Relaxed structures: LiTlO

In LiTlO, every Li atom was replaced by Na or K. Each began in the structure of LiTlO, and the atoms and the lattice relaxed within its symmetry.

LiTlO (R-3m), relaxed in rev-vdW-DF2 (VASP):
{"group": "R-3m", "cell": {"a": 3.406, "c": 27.779}, "sites": [["Li", "6c", 0, 0, 0.1413], ["O", "6c", 0, 0, 0.2124], ["Tl", "6c", 0, 0, 0.3952]]}

LiTlO (R-3m), relaxed in r2SCAN+D3(BJ) (VASP):
{"group": "R-3m", "cell": {"a": 3.358, "c": 27.645}, "sites": [["Li", "6c", 0, 0, 0.1417], ["O", "6c", 0, 0, 0.2122], ["Tl", "6c", 0, 0, 0.3956]]}

LiTlO (R-3m), relaxed in vdW-DF3-opt1 (Quantum ESPRESSO):
{"group": "R-3m", "cell": {"a": 3.385, "c": 27.503}, "sites": [["Li", "6c", 0, 0, 0.1412], ["O", "6c", 0, 0, 0.2126], ["Tl", "6c", 0, 0, 0.3947]]}

LiTlO (R-3m), relaxed in LDA (Quantum ESPRESSO):
{"group": "R-3m", "cell": {"a": 3.31, "c": 26.933}, "sites": [["Li", "6c", 0, 0, 0.141], ["O", "6c", 0, 0, 0.2128], ["Tl", "6c", 0, 0, 0.3939]]}

LiTlO (R-3m), relaxed in r2SCAN+rVV10 (VASP):
{"group": "R-3m", "cell": {"a": 3.364, "c": 27.702}, "sites": [["Li", "6c", 0, 0, 0.142], ["O", "6c", 0, 0, 0.2122], ["Tl", "6c", 0, 0, 0.3957]]}

NaTlO (R-3m), relaxed in HSE06+D3 (VASP):
{"group": "R-3m", "cell": {"a": 3.675, "c": 28.522}, "sites": [["Na", "6c", 0, 0, 0.137], ["O", "6c", 0, 0, 0.2233], ["Tl", "6c", 0, 0, 0.3906]]}

NaTlO (R-3m), relaxed in rev-vdW-DF2 (VASP):
{"group": "R-3m", "cell": {"a": 3.725, "c": 28.464}, "sites": [["Na", "6c", 0, 0, 0.1361], ["O", "6c", 0, 0, 0.2234], ["Tl", "6c", 0, 0, 0.3896]]}

NaTlO (R-3m), relaxed in r2SCAN+D3(BJ) (VASP):
{"group": "R-3m", "cell": {"a": 3.673, "c": 28.232}, "sites": [["Na", "6c", 0, 0, 0.1369], ["O", "6c", 0, 0, 0.223], ["Tl", "6c", 0, 0, 0.3901]]}

NaTlO (R-3m), relaxed in vdW-DF3-opt1 (Quantum ESPRESSO):
{"group": "R-3m", "cell": {"a": 3.695, "c": 28.023}, "sites": [["Na", "6c", 0, 0, 0.1359], ["O", "6c", 0, 0, 0.224], ["Tl", "6c", 0, 0, 0.3887]]}

NaTlO (R-3m), relaxed in LDA (Quantum ESPRESSO):
{"group": "R-3m", "cell": {"a": 3.632, "c": 27.287}, "sites": [["Na", "6c", 0, 0, 0.1356], ["O", "6c", 0, 0, 0.2251], ["Tl", "6c", 0, 0, 0.3872]]}

NaTlO (R-3m), relaxed in r2SCAN+rVV10 (VASP):
{"group": "R-3m", "cell": {"a": 3.676, "c": 28.207}, "sites": [["Na", "6c", 0, 0, 0.1368], ["O", "6c", 0, 0, 0.2231], ["Tl", "6c", 0, 0, 0.3899]]}

KTlO (R-3m), unstable to distortion according to a learned potential, relaxed in rev-vdW-DF2 (VASP) (doubtful: two programs disagree under rev-vdW-DF2):
{"group": "R-3m", "cell": {"a": 3.868, "c": 32.692}, "sites": [["K", "6c", 0, 0, 0.127], ["O", "6c", 0, 0, 0.2412], ["Tl", "6c", 0, 0, 0.3808]]}

KTlO (R-3m), unstable to distortion according to a learned potential, relaxed in r2SCAN+D3(BJ) (VASP) (doubtful: two programs disagree under rev-vdW-DF2):
{"group": "R-3m", "cell": {"a": 3.849, "c": 31.677}, "sites": [["K", "6c", 0, 0, 0.1296], ["O", "6c", 0, 0, 0.2393], ["Tl", "6c", 0, 0, 0.3818]]}

KTlO (R-3m), unstable to distortion according to a learned potential, relaxed in vdW-DF3-opt1 (Quantum ESPRESSO):
{"group": "R-3m", "cell": {"a": 3.833, "c": 31.872}, "sites": [["K", "6c", 0, 0, 0.128], ["O", "6c", 0, 0, 0.2405], ["Tl", "6c", 0, 0, 0.3806]]}

KTlO (R-3m), unstable to distortion according to a learned potential, relaxed in LDA (Quantum ESPRESSO):
{"group": "R-3m", "cell": {"a": 3.747, "c": 31.067}, "sites": [["K", "6c", 0, 0, 0.1279], ["O", "6c", 0, 0, 0.2415], ["Tl", "6c", 0, 0, 0.3792]]}

KTlO (R-3m), unstable to distortion according to a learned potential, relaxed in r2SCAN+rVV10 (VASP):
{"group": "R-3m", "cell": {"a": 3.848, "c": 31.587}, "sites": [["K", "6c", 0, 0, 0.1297], ["O", "6c", 0, 0, 0.2394], ["Tl", "6c", 0, 0, 0.3817]]}
